Relaxed structures: W2MoSi6

One point defect at a time was put into W2MoSi6: W vacancy; C interstitial. The perfect cell has 27 atoms. Its lattice was held, and the atoms relaxed.

A neutral W vacancy in W2MoSi6 (Fmmm), 27-atom cell, relaxed in PBE (GPAW):
{"group": "Fmm2", "cell": {"a": 7.876, "b": 13.697, "c": 13.695}, "sites": [["Mo", "4a", 0, 0, 0.5011], ["Mo", "8c", 0, 0.1673, 0.9995], ["Si", "8d", 0.161, 0, 0.0021], ["Si", "8d", 0.1612, 0, 0.3317], ["Si", "8d", 0.1634, 0, 0.6663], ["Si", "16e", 0.1611, 0.1649, 0.1664], ["Si", "16e", 0.1669, 0.1661, 0.833], ["Si", "16e", 0.167, 0.166, 0.5006], ["W", "4a", 0, 0, 0.8324], ["W", "8c", 0, 0.1654, 0.6664], ["W", "8c", 0, 0.167, 0.3339]]}

A neutral C interstitial in W2MoSi6 (Fmmm), 27-atom cell, relaxed in PBE (GPAW):
28
Lattice="0 7.8763 0 0 3.9382 -6.8476 -6.8484 3.9382 0" pbc="T T T"
Si -0.054 5.28 -6.786
Si -2.332 6.652 -6.798
Mo -4.643 7.896 -6.809
Mo -0.03 7.924 -6.808
Si -2.369 9.217 -6.757
Si -0.072 10.556 -6.813
Si -4.634 13.201 -6.838
C -3.374 10.673 -5.768
W -0.059 3.97 -4.52
Si -2.291 5.323 -4.5
Si -4.603 6.609 -4.529
Si -0.023 6.619 -4.531
W -2.32 7.894 -4.49
Si -4.627 9.152 -4.502
Si -0.015 9.208 -4.544
W -4.602 11.909 -4.531
Si -2.191 10.469 -4.36
Si -4.591 5.271 -2.262
W -0.029 7.925 -2.251
Si -4.603 10.557 -2.253
Si -0.044 2.675 -2.237
W -2.323 3.988 -2.247
Si -0.042 5.29 -2.237
Si -2.316 6.619 -2.206
W -4.614 7.909 -2.219
Si -2.346 9.222 -2.223
Si -4.786 6.536 -0.094
Mo -2.265 8.054 -0.018
